Relaxed structures: Au6In2Sn

One point defect at a time was put into Au6In2Sn: In vacancy; Au vacancy (next to 5 Au, 4 In and 1 Sn); In-on-Au antisite (next to 5 Au, 4 In and 1 Sn). The perfect cell has 27 atoms. Its lattice was held, and the atoms relaxed.

Au6In2Sn (C2/m), relaxed in PBEsol:
{"group": "C2/m", "cell": {"a": 4.93, "b": 16.039, "c": 4.928, "beta": 118.22}, "sites": [["Au", "4i", 0.1662, 0.5, 0.8328], ["Au", "8j", 0.1674, 0.1676, 0.3322], ["In", "4g", 0, 0.3338, 0], ["Sn", "2c", 0, 0, 0.5]]}

A neutral In vacancy in Au6In2Sn (C2/m), 27-atom cell, relaxed in PBEsol:
{"group": "C2", "cell": {"a": 8.689, "b": 16.039, "c": 8.46, "beta": 119.1}, "sites": [["Au", "4c", 0.0017, 0.8626, 0.3371], ["Au", "4c", 0.0061, 0.6721, 0.1721], ["Au", "4c", 0.0179, 0.0156, 0.1758], ["Au", "4c", 0.1665, 0.3425, 0.9932], ["Au", "4c", 0.1682, 0.4787, 0.5133], ["Au", "4c", 0.169, 0.1304, 0.4992], ["Au", "4c", 0.1719, 0.3125, 0.6616], ["Au", "4c", 0.1722, 0.1727, 0.1661], ["Au", "4c", 0.2081, 0.4982, 0.2031], ["In", "2b", 0, 0.686, 0.5], ["In", "4c", 0.1462, 0.5074, 0.8356], ["In", "4c", 0.168, 0.1639, 0.831], ["Sn", "2a", 0, 0.8444, 0], ["Sn", "4c", 0.1675, 0.328, 0.3305]]}

A neutral Au vacancy (next to 5 Au, 4 In and 1 Sn) in Au6In2Sn (C2/m), 27-atom cell, relaxed in PBEsol:
26
Lattice="-7.2334 0 4.3883 0.3244 0 8.6829 0.1622 8.0195 4.3415" pbc="T T T"
Sn -1.207 0.03 2.176
Au -3.616 0.22 3.71
In -0.046 2.537 4.434
Au -7.156 2.542 5.797
Au -4.562 5.258 5.806
Sn -3.498 0.193 6.525
Au -4.683 2.73 7.232
Au -7.01 5.153 7.268
Au -2.14 5.451 7.31
Au -1.04 0.152 7.945
Au -5.89 0.076 8.005
In -2.177 2.788 8.542
In -4.527 5.342 8.75
Au -0.914 7.909 9.408
Au -5.909 7.764 9.457
Au -4.56 2.669 10.1
Au -7.013 5.105 10.168
Au -2.003 5.33 10.195
Au -2.042 2.752 11.531
Au -6.947 2.633 11.627
Au -4.464 5.509 11.598
In -1.879 5.462 13.035
In -4.377 2.779 13.053
In -6.83 5.292 13.075
Au -3.249 7.99 13.839
Sn -5.646 7.905 15.29

A neutral In-on-Au antisite (next to 5 Au, 4 In and 1 Sn) in Au6In2Sn (C2/m), 27-atom cell, relaxed in PBEsol:
27
Lattice="-7.2334 0 4.3883 0.3244 0 8.6829 0.1622 8.0195 4.3415" pbc="T T T"
Sn -1.174 0.013 2.166
Au -2.254 2.819 3.093
Au -3.595 0.091 3.593
Au -1.09 0.048 5.064
Au -4.759 5.259 5.798
Au 0.156 5.282 5.761
Au -7.087 2.638 5.894
In -2.127 2.807 5.87
Au -2.264 5.418 7.24
Au -4.466 2.565 7.255
Au -0.959 0.078 7.926
In -6.845 2.587 8.697
In -4.664 5.319 8.679
In 0.266 5.311 8.674
In -2.039 2.702 8.901
Au -3.39 0.12 9.381
Au -5.847 7.967 9.411
Au -2.139 5.336 10.115
Au -4.477 2.705 10.207
Sn -3.364 7.906 10.819
Au -6.956 2.659 11.633
Au -4.562 5.299 11.594
Au 0.365 5.282 11.571
Au -5.755 7.902 12.319
In -4.473 2.658 13.026
In -2.043 5.585 13.006
Sn -5.619 7.898 15.205
